Crystal record: Rb2NiI5 (I4mm)

Rb2NiI5 was modelled from Cs2NiBr5 (I4mm) by replacing Cs by Rb, then replacing Br by I.

The geometry is from r2SCAN (our DFT code, 500 eV cutoff) under symmetry constraints. Values from the hybrid HSE06 (our DFT code) and PBEsol (our DFT code) follow a separate relaxation.

Computing times, on virtual CPUs of a shared AMD EPYC server
Method | k-points | One run
r2SCAN (our DFT code) | 7×7×7 | 3.8 min on 2 CPUs
PBEsol (our DFT code) | 7×7×7 | 3.9 min on 1 CPU
r2SCAN (our DFT code, second run) | 7×7×7 | 2 min on 2 CPUs
TASK (VASP) | 7×7×7 | not given
HSE12 (our DFT code) | 7×7×7 | 3.7 min on 16 CPUs
HSE06 (our DFT code) | 7×7×7 | 2.3 min on 16 CPUs
HSE06 (VASP) | 6×6×6 | not given
PBEsol+DMFT (w2dynamics) | 6×6×6 | not given
One run is the wall time to compute the 8-atom cell from scratch, at fixed geometry with those k-points, plus any analysis of its bands, orbitals and charges, which differs between methods. HSE06 (VASP) takes its exact exchange from every second k-point along each axis. DMFT's k-points and times are for primitive cells, which can have fewer atoms, and one run covers its bands and all the iterations of its loop.

Spin-orbit coupling is left out of the properties listed below, though the crystal holds I. The formation energy's elemental references include the I2 molecule. Bulk Rb2NiI5 was computed with parallel spins. At its relaxed geometry under PBEsol, the lower of two antiparallel starts ends within 15 meV per magnetic atom, so the true order is left open. That test may not hold for r2SCAN, which finds much larger moments.

The crystal is tetragonal (I4mm). Its primitive cell in JSON:
{"lattice_angstrom": [[-4.1507, 4.1507, 4.998], [4.1507, -4.1507, 4.998], [4.1507, 4.1507, -4.998]], "species": ["Ni", "I", "I", "I", "I", "I", "Rb", "Rb"], "fractional": [[0.7817, 0.7817, 0.0], [0.0453, 0.0453, 0.0], [0.9622, 0.5228, 0.0], [0.9622, 0.9622, 0.4394], [0.5228, 0.9622, 0.0], [0.5228, 0.5228, 0.5606], [0.4951, 0.9951, 0.5], [0.9951, 0.4951, 0.5]]}

At 0 K, r2SCAN finds no imaginary vibration at the zone centre.

Property | r2SCAN | HSE06 | PBEsol
Band gap (eV) | 0.45 | 0.45 | 0.00
Formation energy (eV/atom) | −1.095 | −1.048 | −0.975
Spin moment per atom (μB) | 0.13 | 0.12 | 0.12
Volume per atom (Å³) | 43.05 | 44.05 | 39.79

In r2SCAN the valence edge is mainly I p; the conduction edge is mainly I p and Ni d. Dynamical mean-field theory (PBEsol+DMFT in w2dynamics; U = 8.9 eV and J = 0.93 eV on Ni d; a static U of 3 eV on I p) describes the paramagnet at 600 K. Such results depend on U and J, and a gap is typically 0.6 eV off. The paramagnet is an insulator, whose states are 58% Ni d just below the gap and 20% just above. It has a gap of about 0.4 eV and unscreened d moments of up to 1.2 μB.